Computed properties of Ca2Hg2CS (P-6)

This crystal was derived from Ca2Hg2CSe (P-6; itself made from CaAgP by substitution) by replacing Se by S.

PBE: plane-wave DFT (VASP), gave the structure
PET-OMat-S: machine-learned potential, relaxed for itself

Computing times, on virtual CPUs of a shared server
Method | k-points | One run
PBE (VASP) | 5×5×4 | 2.5 min on 6 CPUs
PET-OMat-S | n/a | under 1 s on 1 CPU
One run is the wall time to compute the 18-atom cell from scratch, at fixed geometry with those k-points, plus any analysis of its bands, orbitals and charges, which differs between methods.

A machine-learned potential finds that this structure, once disturbed, distorts and gains at least 294 meV per atom. The density of states is a broadened average over interpolated bands, and can be 20% or more from the value at the Fermi level itself. The formation energy's elemental references include diamond-cubic C and the S8 molecule.

The crystal is hexagonal (P-6). Its primitive cell in fractional coordinates:
a, b, c = 7.531, 7.531, 7.858 Å; α, β, γ = 90°, 90°, 120°
C 0 0 0.3149
C 0 0 0.6851
C 0.3333 0.6667 0.5
Ca 0.5844 0.9903 0.2502
Ca 0.4059 0.4156 0.2502
Ca 0.0097 0.5941 0.2502
Ca 0.5844 0.9903 0.7498
Ca 0.4059 0.4156 0.7498
Ca 0.0097 0.5941 0.7498
S 0.3333 0.6667 0
S 0.6667 0.3333 0
S 0.6667 0.3333 0.5
Hg 0.2282 0.0047 0
Hg 0.7765 0.7718 0
Hg 0.9953 0.2235 0
Hg 0.2263 0.9518 0.5
Hg 0.7255 0.7737 0.5
Hg 0.0482 0.2745 0.5

Property | Method and value
Formation energy (eV/atom) | PBE gives −0.110, PET-OMat-S gives −0.121
Volume per atom (Å³) | PBE gives 21.44, PET-OMat-S gives 21.29
Density of states within 0.4 eV of E_F (states/eV per atom) | PBE gives 0.30

It has no band gap in PBE.

At 0 K, PET-OMat-S finds a vibration that is very soft or unstable.